Computed properties of CoZnTe2 (P3m1)

The starting structure is that of ZnO (P6_3mc), with half of the Zn replaced by Co and O replaced by Te in one ordered arrangement.

We optimised the atoms and lattice with plane-wave PBE in VASP, keeping the symmetry. For comparison we relaxed it with the machine-learned potential MACE-MPA-0.

Computing times, on virtual CPUs of a shared server
Method | k-points | One run
PBE (VASP) | 10×10×5 | 2.3 min on 1 CPU
MACE-MPA-0 | n/a | under 1 s on 1 CPU
One run is the wall time to compute the 4-atom cell from scratch, at fixed geometry with those k-points, plus any analysis of its bands, orbitals and charges, which differs between methods.

The density of states is a broadened average over interpolated bands, and can be 20% or more from the value at the Fermi level itself. The orbitals' densities at the program's own Fermi level add up to more than the PBE density of states. Two such values in three are over 10% too low, and some by half. The Fermi velocity is from interpolated bands, which at times puts it 10 to 20% too low. The spins were started parallel, and another order may lie lower.

Property | PBE | MACE-MPA-0
Formation energy (eV/atom) | −0.079 | −0.112
Spin moment per atom (μB) | 0.51 | n/a
Volume per atom (Å³) | 27.03 | 26.75
Bulk modulus (GPa) | n/a | 39
Density of states at E_F (states/eV per atom) | 0.56 | n/a
Mean Fermi velocity (10⁵ m/s) | 3.0 | n/a

It has no band gap in PBE, and the states at the Fermi level are mainly Co d.

At 0 K, MACE-MPA-0 finds no imaginary vibration in a supercell of 16 atoms.

The crystal is trigonal (P3m1). Its primitive cell in POSCAR format:
CoZnTe2
1.0
0 -3.6556 2.1106
0 3.6556 2.1106
-7.0077 0 0
Co Zn Te
1 1 2
Direct
0.6667 0.3333 0.9986
0 0 0.5084
0 0 0.8905
0.6667 0.3333 0.3632